Relaxed structures: InAlPAs

In InAlPAs, one In atom in 7 was replaced by Si, Zn or Ge. All runs used one cell of 28 atoms, in which the atoms and the lattice relaxed.

Si substituting for In in InAlPAs (R3m), 1 in 7, relaxed in LDA (VASP):
{"group": "R3", "cell": {"a": 10.596, "c": 19.875}, "sites": [["Al", "3a", 0, 0, 0.9448], ["Al", "9b", 0.0484, 0.8112, 0.608], ["Al", "9b", 0.1456, 0.433, 0.9447], ["As", "3a", 0, 0, 0.0662], ["As", "9b", 0.0539, 0.8157, 0.7301], ["As", "9b", 0.1545, 0.4458, 0.0684], ["In", "9b", 0.0491, 0.8073, 0.1166], ["In", "9b", 0.1472, 0.4264, 0.4522], ["P", "3a", 0, 0, 0.5645], ["P", "9b", 0.0468, 0.8083, 0.2434], ["P", "9b", 0.1406, 0.4289, 0.579], ["Si", "3a", 0, 0, 0.4472]]}

Zn substituting for In in InAlPAs (R3m), 1 in 7, relaxed in LDA (VASP):
{"group": "R3", "cell": {"a": 10.586, "c": 19.975}, "sites": [["Al", "3a", 0, 0, 0.057], ["Al", "9b", 0.0472, 0.2368, 0.7215], ["Al", "9b", 0.1454, 0.7133, 0.0573], ["As", "3a", 0, 0, 0.9352], ["As", "9b", 0.0423, 0.2181, 0.5999], ["As", "9b", 0.1438, 0.7161, 0.9352], ["In", "9b", 0.0498, 0.2435, 0.2164], ["In", "9b", 0.1446, 0.7216, 0.5505], ["P", "3a", 0, 0, 0.4286], ["P", "9b", 0.0473, 0.2389, 0.0899], ["P", "9b", 0.1426, 0.7145, 0.4242], ["Zn", "3a", 0, 0, 0.5445]]}

Ge substituting for In in InAlPAs (R3m), 1 in 7, relaxed in LDA (VASP):
{"group": "R3", "cell": {"a": 10.631, "c": 19.995}, "sites": [["Al", "3a", 0, 0, 0.9446], ["Al", "9b", 0.0484, 0.8112, 0.6095], ["Al", "9b", 0.145, 0.4313, 0.9439], ["As", "3a", 0, 0, 0.0661], ["As", "9b", 0.0531, 0.814, 0.731], ["As", "9b", 0.15, 0.4392, 0.0664], ["Ge", "3a", 0, 0, 0.4476], ["In", "9b", 0.0491, 0.8082, 0.117], ["In", "9b", 0.1466, 0.4265, 0.4513], ["P", "3a", 0, 0, 0.5706], ["P", "9b", 0.0479, 0.8089, 0.2435], ["P", "9b", 0.1417, 0.4288, 0.5778]]}
